Relaxed structures: Sc4Pd5Ag

Films of Sc4Pd5Ag with (110) faces were cut to different thicknesses. Each has the bulk's composition, and bare surfaces. The in-plane lattice was held at the bulk's, and all atoms relaxed.

Sc4Pd5Ag (P4/mmm), relaxed in PBEsol:
{"group": "P4/mmm", "cell": {"a": 3.297, "c": 15.625}, "sites": [["Ag", "1b", 0, 0, 0.5], ["Pd", "1c", 0.5, 0.5, 0], ["Pd", "2h", 0.5, 0.5, 0.2059], ["Pd", "2h", 0.5, 0.5, 0.4015], ["Sc", "2g", 0, 0, 0.103], ["Sc", "2g", 0, 0, 0.3112]]}

The (110) surface of Sc4Pd5Ag (P4/mmm), 4.7 Å film, relaxed in r2SCAN:
20
Lattice="15.8175 0 0 0 4.6953 0 0 0 15.331" pbc="T T F"
Ag 7.909 2.348 6.235
Sc 1.666 2.348 6.509
Sc 4.991 2.348 6.452
Sc 10.826 2.348 6.452
Sc 14.152 2.348 6.509
Pd 3.335 0 6.747
Pd 6.402 0 6.709
Pd 9.415 0 6.709
Pd 12.483 0 6.747
Pd 0 0 6.763
Pd 0 2.348 8.568
Pd 3.335 2.348 8.584
Pd 6.402 2.348 8.622
Pd 9.415 2.348 8.622
Pd 12.483 2.348 8.584
Sc 1.666 0 8.822
Sc 14.152 0 8.822
Sc 4.991 0 8.879
Sc 10.826 0 8.879
Ag 7.909 0 9.096

The (110) surface of Sc4Pd5Ag (P4/mmm), 4.7 Å film, relaxed in PBEsol:
20
Lattice="15.6259 0 0 0 4.6622 0 0 0 15.331" pbc="T T F"
Ag 7.813 2.331 6.216
Sc 4.939 2.331 6.44
Sc 10.686 2.331 6.44
Sc 1.65 2.331 6.504
Sc 13.976 2.331 6.504
Pd 6.34 0 6.735
Pd 9.286 0 6.735
Pd 0 0 6.776
Pd 3.298 0 6.759
Pd 12.327 0 6.759
Pd 0 2.331 8.555
Pd 3.298 2.331 8.572
Pd 6.34 2.331 8.596
Pd 9.286 2.331 8.596
Pd 12.327 2.331 8.572
Sc 1.65 0 8.827
Sc 13.976 0 8.827
Sc 4.939 0 8.891
Sc 10.686 0 8.891
Ag 7.813 0 9.115

The (110) surface of Sc4Pd5Ag (P4/mmm), 7.0 Å film, relaxed in r2SCAN:
30
Lattice="15.8175 0 0 0 4.6953 0 0 0 17.6619" pbc="T T F"
Sc 1.643 2.348 6.544
Sc 4.938 2.348 6.471
Ag 7.909 2.348 6.493
Sc 10.88 2.348 6.471
Sc 14.174 2.348 6.544
Pd 6.323 0 6.582
Pd 9.494 0 6.582
Pd 0 0 6.718
Pd 3.286 0 6.674
Pd 12.531 0 6.674
Sc 1.658 0 8.831
Sc 4.937 0 8.831
Ag 7.909 0 8.831
Sc 10.88 0 8.831
Sc 14.159 0 8.831
Pd 0 2.348 8.831
Pd 3.291 2.348 8.831
Pd 6.314 2.348 8.831
Pd 9.503 2.348 8.831
Pd 12.527 2.348 8.831
Pd 0 0 10.943
Pd 3.286 0 10.988
Pd 12.531 0 10.988
Pd 6.323 0 11.08
Pd 9.494 0 11.08
Sc 1.643 2.348 11.118
Sc 14.174 2.348 11.118
Sc 4.938 2.348 11.19
Ag 7.909 2.348 11.169
Sc 10.88 2.348 11.19

The (110) surface of Sc4Pd5Ag (P4/mmm), 7.0 Å film, relaxed in PBEsol:
30
Lattice="15.6259 0 0 0 4.6622 0 0 0 17.6619" pbc="T T F"
Sc 4.887 2.331 6.475
Ag 7.813 2.331 6.505
Sc 10.739 2.331 6.475
Pd 6.258 0 6.598
Pd 9.368 0 6.598
Sc 1.628 2.331 6.554
Sc 13.998 2.331 6.554
Pd 0 0 6.731
Pd 3.25 0 6.685
Pd 12.376 0 6.685
Sc 1.645 0 8.831
Sc 4.888 0 8.831
Ag 7.813 0 8.831
Sc 10.738 0 8.831
Sc 13.981 0 8.831
Pd 0 2.331 8.831
Pd 3.257 2.331 8.831
Pd 6.245 2.331 8.831
Pd 9.381 2.331 8.831
Pd 12.369 2.331 8.831
Pd 0 0 10.931
Pd 3.25 0 10.977
Pd 12.376 0 10.977
Pd 6.258 0 11.064
Pd 9.368 0 11.064
Sc 1.628 2.331 11.108
Sc 13.998 2.331 11.108
Sc 4.887 2.331 11.187
Ag 7.813 2.331 11.157
Sc 10.739 2.331 11.187

The (110) surface of Sc4Pd5Ag (P4/mmm), 9.3 Å film, relaxed in r2SCAN:
40
Lattice="15.8175 0 0 0 4.6953 0 0 0 19.9929" pbc="T T F"
Ag 7.909 2.348 6.253
Sc 4.948 2.348 6.407
Sc 10.869 2.348 6.407
Sc 1.652 2.348 6.546
Sc 14.165 2.348 6.546
Pd 3.296 0 6.729
Pd 6.405 0 6.653
Pd 9.412 0 6.653
Pd 12.522 0 6.729
Pd 0 0 6.796
Pd 6.364 2.348 8.635
Pd 9.454 2.348 8.635
Pd 0 2.348 8.809
Pd 3.328 2.348 8.766
Pd 12.49 2.348 8.766
Sc 1.681 0 8.877
Sc 4.977 0 8.857
Sc 10.84 0 8.857
Sc 14.137 0 8.877
Ag 7.909 0 9.025
Ag 7.909 2.348 10.968
Sc 1.681 2.348 11.116
Sc 4.977 2.348 11.136
Sc 10.84 2.348 11.136
Sc 14.137 2.348 11.116
Pd 0 0 11.184
Pd 3.328 0 11.227
Pd 12.49 0 11.227
Pd 6.364 0 11.358
Pd 9.454 0 11.358
Pd 0 2.348 13.197
Pd 3.296 2.348 13.264
Pd 6.405 2.348 13.34
Pd 9.412 2.348 13.34
Pd 12.522 2.348 13.264
Sc 1.652 0 13.447
Sc 14.165 0 13.447
Sc 4.948 0 13.586
Sc 10.869 0 13.586
Ag 7.909 0 13.74

The (110) surface of Sc4Pd5Ag (P4/mmm), 9.3 Å film, relaxed in PBEsol:
40
Lattice="15.6259 0 0 0 4.6622 0 0 0 19.9929" pbc="T T F"
Ag 7.813 2.331 6.234
Sc 4.9 2.331 6.407
Sc 10.726 2.331 6.407
Sc 1.634 2.331 6.561
Sc 13.992 2.331 6.561
Pd 6.35 0 6.69
Pd 9.276 0 6.69
Pd 0 0 6.825
Pd 3.263 0 6.758
Pd 12.363 0 6.758
Pd 6.302 2.331 8.611
Pd 9.324 2.331 8.611
Pd 0 2.331 8.806
Pd 3.299 2.331 8.758
Pd 12.327 2.331 8.758
Sc 1.666 0 8.895
Sc 4.932 0 8.875
Sc 10.694 0 8.875
Sc 13.96 0 8.895
Ag 7.813 0 9.064
Ag 7.813 2.331 10.929
Sc 1.666 2.331 11.098
Sc 4.932 2.331 11.118
Sc 10.694 2.331 11.118
Sc 13.96 2.331 11.098
Pd 0 0 11.186
Pd 3.299 0 11.235
Pd 12.327 0 11.235
Pd 6.302 0 11.382
Pd 9.324 0 11.382
Pd 0 2.331 13.168
Pd 3.263 2.331 13.235
Pd 12.363 2.331 13.235
Pd 6.35 2.331 13.303
Pd 9.276 2.331 13.303
Sc 1.634 0 13.431
Sc 13.992 0 13.431
Sc 4.9 0 13.586
Sc 10.726 0 13.586
Ag 7.813 0 13.759
